Relaxed structures: Ca3ZnAl3Ge2

One point defect at a time was put into Ca3ZnAl3Ge2: Ca vacancy; Al-on-Ge antisite; Zn-on-Ge antisite. The perfect cell has 27 atoms. Its lattice was held, and the atoms relaxed.

A neutral Ca vacancy in Ca3ZnAl3Ge2 (P-62m), 27-atom cell, relaxed in r2SCAN:
26
Lattice="3.5119 -6.0828 -4.3798 -7.0238 0 -4.3798 3.5119 6.0828 -4.3798" pbc="T T T"
Al 0.884 -1.452 -10.974
Al -1.658 0 -10.96
Al 0.884 1.452 -10.974
Ca -1.472 -2.633 -8.763
Zn -0.028 0 -8.757
Ca -1.472 2.633 -8.763
Ca 2.955 0 -8.742
Ge -0.01 -4.06 -6.564
Ge -3.516 -2.024 -6.576
Ge 3.51 -2.044 -6.575
Al 0.816 -1.458 -6.55
Al 0.816 1.458 -6.55
Ge -3.516 2.024 -6.576
Ge 3.51 2.044 -6.575
Ge -0.01 4.06 -6.564
Al -1.791 0 -6.472
Ca 2.041 -3.544 -4.384
Ca -1.528 -2.544 -4.375
Zn -6.87 0 -4.39
Zn 0.024 0 -4.362
Ca 2.991 0 -4.398
Ca -1.528 2.544 -4.375
Ca 2.041 3.544 -4.384
Al -1.765 0 -2.278
Al 0.875 -1.439 -2.182
Al 0.875 1.439 -2.182

A neutral Ca vacancy in Ca3ZnAl3Ge2 (P-62m), 27-atom cell, relaxed in PBEsol:
26
Lattice="3.4848 -6.0358 -4.3507 -6.9695 0 -4.3507 3.4848 6.0358 -4.3507" pbc="T T T"
Al 0.868 -1.449 -10.892
Al -1.655 0 -10.894
Al 0.868 1.449 -10.892
Ca -1.465 -2.607 -8.7
Zn -0.033 0 -8.694
Ca 2.927 0 -8.686
Ca -1.465 2.607 -8.7
Ge -0.01 -4.035 -6.528
Ge -3.494 -2.007 -6.524
Ge 3.483 -2.027 -6.532
Al 0.814 -1.456 -6.509
Al 0.814 1.456 -6.509
Ge -3.494 2.007 -6.524
Ge 3.483 2.027 -6.532
Ge -0.01 4.035 -6.528
Al -1.768 0 -6.43
Ca 2.026 -3.52 -4.357
Zn -6.805 0 -4.362
Ca 2.969 0 -4.366
Ca 2.026 3.52 -4.357
Ca -1.51 -2.524 -4.348
Zn 0.03 0 -4.338
Ca -1.51 2.524 -4.348
Al -1.74 0 -2.254
Al 0.864 -1.439 -2.173
Al 0.864 1.439 -2.173

A neutral Al-on-Ge antisite in Ca3ZnAl3Ge2 (P-62m), 27-atom cell, relaxed in r2SCAN:
{"group": "R3", "cell": {"a": 12.166, "c": 13.139}, "sites": [["Al", "3a", 0, 0, 0.5], ["Al", "9b", 0.0762, 0.822, 0.8337], ["Al", "9b", 0.08, 0.8268, 0.1659], ["Al", "9b", 0.081, 0.8289, 0.5002], ["Ca", "9b", 0.1915, 0.4723, 0.3365], ["Ca", "9b", 0.1926, 0.4718, 0.9974], ["Ca", "9b", 0.1927, 0.4736, 0.6661], ["Ge", "3a", 0, 0, 0.1658], ["Ge", "3a", 0, 0, 0.834], ["Ge", "9b", 0.0018, 0.3338, 0.1668], ["Zn", "9b", 0.0011, 0.6672, 0.6668]]}

A neutral Al-on-Ge antisite in Ca3ZnAl3Ge2 (P-62m), 27-atom cell, relaxed in PBEsol:
{"group": "R3", "cell": {"a": 12.072, "c": 13.052}, "sites": [["Al", "3a", 0, 0, 0.1666], ["Al", "9b", 0.0772, 0.8237, 0.5003], ["Al", "9b", 0.0802, 0.8274, 0.8327], ["Al", "9b", 0.0806, 0.5856, 0.8336], ["Ca", "9b", 0.1916, 0.4721, 0.0026], ["Ca", "9b", 0.1923, 0.4716, 0.6644], ["Ca", "9b", 0.193, 0.0528, 0.6662], ["Ge", "3a", 0, 0, 0.5004], ["Ge", "3a", 0, 0, 0.8328], ["Ge", "9b", 0.0011, 0.3335, 0.8334], ["Zn", "9b", 0.001, 0.6671, 0.3334]]}

A neutral Zn-on-Ge antisite in Ca3ZnAl3Ge2 (P-62m), 27-atom cell, relaxed in r2SCAN:
{"group": "R3", "cell": {"a": 12.166, "c": 13.139}, "sites": [["Al", "9b", 0.0751, 0.8216, 0.8335], ["Al", "9b", 0.0796, 0.8297, 0.5002], ["Al", "9b", 0.0805, 0.8282, 0.1661], ["Ca", "9b", 0.1915, 0.473, 0.3342], ["Ca", "9b", 0.1925, 0.4724, 0.0003], ["Ca", "9b", 0.1929, 0.0525, 0.9989], ["Ge", "3a", 0, 0, 0.1669], ["Ge", "3a", 0, 0, 0.8331], ["Ge", "9b", 0.0016, 0.3343, 0.8334], ["Zn", "3a", 0, 0, 0.5002], ["Zn", "9b", 0.001, 0.6672, 0.6666]]}

A neutral Zn-on-Ge antisite in Ca3ZnAl3Ge2 (P-62m), 27-atom cell, relaxed in PBEsol:
{"group": "R3", "cell": {"a": 12.072, "c": 13.052}, "sites": [["Al", "9b", 0.076, 0.8231, 0.5002], ["Al", "9b", 0.0797, 0.8295, 0.1668], ["Al", "9b", 0.0806, 0.8285, 0.8329], ["Ca", "9b", 0.1917, 0.4729, 0.0004], ["Ca", "9b", 0.1923, 0.4722, 0.6671], ["Ca", "9b", 0.1929, 0.0528, 0.6659], ["Ge", "3a", 0, 0, 0.4995], ["Ge", "3a", 0, 0, 0.8339], ["Ge", "9b", 0.0017, 0.3337, 0.5], ["Zn", "3a", 0, 0, 0.1668], ["Zn", "9b", 0.0008, 0.6671, 0.3333]]}
